Trigonal Sr3CdIn2Al6Sb3 from first principles

This crystal was modelled from SrInAl2Sb (P3m1; itself made from CaAl2Ge2 by substitution) by replacing 33.3% of the In by Cd in an ordered pattern.

Method
PBEsol: plane-wave DFT (Quantum ESPRESSO), gave the structure
PET-OMAD-S: machine-learned potential, relaxed for itself
LAK: meta-GGA DFT (VASP), at the PBEsol geometry

Computing times, on virtual CPUs of a shared server
Method | k-points | One run
PBEsol (Quantum ESPRESSO) | 4×5×5 | 3.7 min on 8 CPUs
LAK (VASP) | 4×5×5 | not given
PET-OMAD-S | n/a | under 1 s on 1 CPU
One run is the wall time to compute the 15-atom cell from scratch, at fixed geometry with those k-points, plus any analysis of its bands, orbitals and charges, which differs between methods.

The density of states is a broadened average over interpolated bands, and can be 20% or more from the value at the Fermi level itself. The k-mesh alone can make changes of about 3% in the density of states, so its trend here is hardly resolved.

Structure
The crystal is trigonal (P31m). Its primitive cell in fractional coordinates:
a, b, c = 7.938, 7.734, 7.734 Å; α, β, γ = 60°, 90°, 90°
Al 0.6367 0.3333 0.9914
Al 0.6367 0.6581 0.3419
Al 0.6367 0.0086 0.6667
Al 0.4033 0.3333 0.6667
Al 0.3901 0.6667 0
Al 0.3901 0 0.3333
Sr 0.9836 0.0024 0.9976
Sr 0.9836 0.3333 0.3358
Sr 0.9836 0.6642 0.6667
Cd 0.7356 0.3333 0.6667
In 0.7274 0.6667 0
In 0.7274 0 0.3333
Sb 0.2551 0.3333 0.9996
Sb 0.2551 0.6662 0.3338
Sb 0.2551 0.0004 0.6667

Properties
Method | Formation energy (eV/atom) | Volume per atom (Å³) | Density of states within 0.4 eV of E_F (states/eV per atom)
PBEsol | −0.187 | 27.41 | 0.31
PET-OMAD-S | −0.184 | 27.27 | n/a
LAK | n/a | n/a | 0.24

It has no band gap in PBEsol.

Stability
At 0 K, PET-OMAD-S finds almost no stiffness against one strain.